Relaxed structures: ScCrFeCoO6

Shear strain was applied to ScCrFeCoO6 between [1-100] and [0001]. The strain is the decrease of the right angle between them, in hundredths of a radian. Indices refer to the conventional cell of the ordered crystal (R3). Only the atoms relaxed in the strained cells.

ScCrFeCoO6 (R3), +0.75% shear strain between [1-100] and [0001], spin-polarized, relaxed in PBEsol:
10
Lattice="-1.4686 -4.4344 -2.5149 2.8874 -4.418 0 -1.4686 -4.4344 2.5149" pbc="T T T"
O -0.203 -7.677 -1.682
O 1.59 -5.496 -1.015
O -1.7 -5.512 -0.885
Fe -0.046 -11.409 -0.001
Cr -0.031 -8.641 0
Sc -0.019 -4.812 0.001
Co -0.006 -2.046 0
O 1.512 -7.664 0.685
O -1.397 -7.677 0.994
O 0.052 -5.501 1.904

ScCrFeCoO6 (R3), +1.5% shear strain between [1-100] and [0001], spin-polarized, relaxed in PBEsol:
10
Lattice="-1.4852 -4.4398 -2.5149 2.8708 -4.4071 0 -1.4852 -4.4398 2.5149" pbc="T T T"
O -0.23 -7.682 -1.683
O 1.57 -5.488 -1.017
O -1.717 -5.522 -0.883
Fe -0.093 -11.409 -0.003
Cr -0.063 -8.641 0
Sc -0.038 -4.812 0.001
Co -0.013 -2.046 0
O 1.482 -7.655 0.682
O -1.427 -7.681 0.996
O 0.03 -5.498 1.906

ScCrFeCoO6 (R3), +2.25% shear strain between [1-100] and [0001], spin-polarized, relaxed in PBEsol:
10
Lattice="-1.5018 -4.4453 -2.5149 2.8542 -4.3962 0 -1.5018 -4.4453 2.5149" pbc="T T T"
O -0.257 -7.687 -1.685
O 1.55 -5.481 -1.018
O -1.734 -5.531 -0.881
Fe -0.139 -11.41 -0.004
Cr -0.094 -8.641 -0.001
Sc -0.057 -4.812 0.002
Co -0.019 -2.046 0
O 1.45 -7.646 0.68
O -1.456 -7.686 0.997
O 0.008 -5.496 1.909
